MnCoO4 (C2/m)

The starting structure is a calculated one from the Alexandria database (agm005813476).

Method
r2SCAN+D3(BJ): meta-GGA DFT (our DFT code), gave the structure
HSE06+D3(BJ): hybrid DFT (our DFT code), at the r2SCAN+D3(BJ) geometry
MGGAC: meta-GGA DFT (VASP), at the r2SCAN+D3(BJ) geometry
HISS: hybrid DFT (our DFT code), at the r2SCAN+D3(BJ) geometry

Computing times, on virtual CPUs of a shared AMD EPYC server
Method | k-points | One run
r2SCAN+D3(BJ) (our DFT code) | 13×9×13 | 1.8 min on 2 CPUs
r2SCAN+D3(BJ) (VASP) | 13×9×13 | not given
r2SCAN (our DFT code) | 13×9×13 | 2.7 min on 1 CPU
MGGAC (VASP) | 13×9×13 | not given
HISS (our DFT code) | 8×5×8 | 60 s on 4 CPUs
HSE06+D3(BJ) (our DFT code) | 8×5×8 | 55 s on 4 CPUs
PBEsol+DMFT (w2dynamics) | 12×8×12 | not given
One run is the wall time to compute the 6-atom cell from scratch, at fixed geometry with those k-points, plus any analysis of its bands, orbitals and charges, which differs between methods. DMFT's k-points and times are for primitive cells, which can have fewer atoms, and one run covers its bands and all the iterations of its loop.

The formation energy's elemental references include antiferromagnetic fcc Mn. MGGAC is a meta-GGA whose exchange comes from a model hole and depends on the kinetic energy density alone. HISS is a doubly range-separated hybrid on PBE, with exact exchange only at middle range. Bulk MnCoO4 was computed with parallel spins. At its relaxed geometry under rVV10, one antiparallel start ends about 40 meV per magnetic atom higher, and no other order was tried. That test may not hold for r2SCAN+D3(BJ), which finds much larger moments. A review of the runs doubts the band gap from HISS (our DFT code) and HSE06+D3(BJ) (our DFT code), as the k-points may have missed a band edge, or a crossing of bands.

Structure
Monoclinic, C2/m (No. 12), with a = 10.143 Å, b = 2.835 Å, c = 4.861 Å, β = 118.3°
O 4i (0.1059, 0, 0.435), 4i (0.3946, 0, 0.059)
Mn 2d (0, 1/2, 1/2)
Co 2a (0, 0, 0)

Properties
Property | r2SCAN+D3(BJ) | HSE06+D3(BJ) | MGGAC | HISS
Band gap (eV) | 0.42 | 2.47 | 0.78 | 3.17
Formation energy (eV/atom) | −1.478 | n/a | n/a | n/a
Spin moment per atom (μB) | 0.67 | 0.67 | 0.67 | 0.67
Volume per atom (Å³) | 10.25 | n/a | n/a | n/a

In r2SCAN+D3(BJ) the valence edge is mainly Co d and O p; the conduction edge is mainly Co d. Dynamical mean-field theory (PBEsol+DMFT in w2dynamics; U = 8.1 eV and J = 0.88 eV on Co d; U = 6.8 eV and J = 0.76 eV on Mn d; a static U of 8 eV on O p) describes the paramagnet at 600 K. Such results depend on U and J, and some true Mott insulators stay metals. The paramagnet is a bad metal, in which d electrons of Mn and Co scatter too strongly to form quasiparticles, so it has no mass enhancement. It has unscreened d moments of up to 2.9 μB.

Stability
At 0 K, rVV10 in our DFT code finds no imaginary vibration at the zone centre.